Relaxed structures: AgGaS2

In AgGaS2, every S atom was replaced by O, Se or Te. Each began in the structure of AgGaS2, and the atoms and the lattice relaxed within its symmetry.

AgGaS2 (P3m1), unstable to distortion according to a learned potential, relaxed in r2SCAN:
{"group": "P3m1", "cell": {"a": 3.569, "c": 6.846}, "sites": [["Ag", "1a", 0, 0, 0.002], ["Ga", "1b", "1/3", "2/3", 0.4644], ["S", "1a", 0, 0, 0.6475], ["S", "1c", "2/3", "1/3", 0.2512]]}

AgGaO2 (P3m1), unstable to distortion according to a learned potential, relaxed in r2SCAN:
{"group": "P3m1", "cell": {"a": 2.965, "c": 6.066}, "sites": [["Ag", "1a", 0, 0, 0.9842], ["Ga", "1b", "1/3", "2/3", 0.4657], ["O", "1a", 0, 0, 0.6265], ["O", "1c", "2/3", "1/3", 0.2886]]}

AgGaO2 (P3m1), unstable to distortion according to a learned potential, relaxed in PBEsol:
{"group": "P3m1", "cell": {"a": 2.962, "c": 6.043}, "sites": [["Ag", "1a", 0, 0, 0.9839], ["Ga", "1b", "1/3", "2/3", 0.466], ["O", "1a", 0, 0, 0.6283], ["O", "1c", "2/3", "1/3", 0.2868]]}

AgGaSe2 (P3m1), unstable to distortion according to a learned potential, relaxed in r2SCAN:
{"group": "P3m1", "cell": {"a": 3.768, "c": 7.127}, "sites": [["Ag", "1a", 0, 0, 0.0068], ["Ga", "1b", "1/3", "2/3", 0.4637], ["Se", "1a", 0, 0, 0.6498], ["Se", "1c", "2/3", "1/3", 0.2448]]}

AgGaSe2 (P3m1), unstable to distortion according to a learned potential, relaxed in PBEsol:
{"group": "P3m1", "cell": {"a": 3.742, "c": 7.035}, "sites": [["Ag", "1a", 0, 0, 0.0091], ["Ga", "1b", "1/3", "2/3", 0.464], ["Se", "1a", 0, 0, 0.6522], ["Se", "1c", "2/3", "1/3", 0.2398]]}

AgGaTe2 (P3m1), unstable to distortion according to a learned potential, relaxed in r2SCAN:
{"group": "P3m1", "cell": {"a": 4.089, "c": 7.543}, "sites": [["Ag", "1a", 0, 0, 0.0158], ["Ga", "1b", "1/3", "2/3", 0.4655], ["Te", "1a", 0, 0, 0.6561], ["Te", "1c", "2/3", "1/3", 0.2275]]}

AgGaTe2 (P3m1), unstable to distortion according to a learned potential, relaxed in PBEsol:
{"group": "P3m1", "cell": {"a": 4.038, "c": 7.472}, "sites": [["Ag", "1a", 0, 0, 0.0171], ["Ga", "1b", "1/3", "2/3", 0.4661], ["Te", "1a", 0, 0, 0.6588], ["Te", "1c", "2/3", "1/3", 0.223]]}

AgGaSe2 (P3m1), held on the lattice of AgGaS2, relaxed in r2SCAN:
{"group": "P3m1", "cell": {"a": 3.569, "c": 6.846}, "sites": [["Ag", "1a", 0, 0, 0.0055], ["Ga", "1b", "1/3", "2/3", 0.4629], ["Se", "1a", 0, 0, 0.654], ["Se", "1c", "2/3", "1/3", 0.2426]]}

AgGaSe2 (P3m1), held on the lattice of AgGaS2, relaxed in PBEsol:
{"group": "P3m1", "cell": {"a": 3.545, "c": 6.747}, "sites": [["Ag", "1a", 0, 0, 0.0074], ["Ga", "1b", "1/3", "2/3", 0.4628], ["Se", "1a", 0, 0, 0.6557], ["Se", "1c", "2/3", "1/3", 0.2391]]}
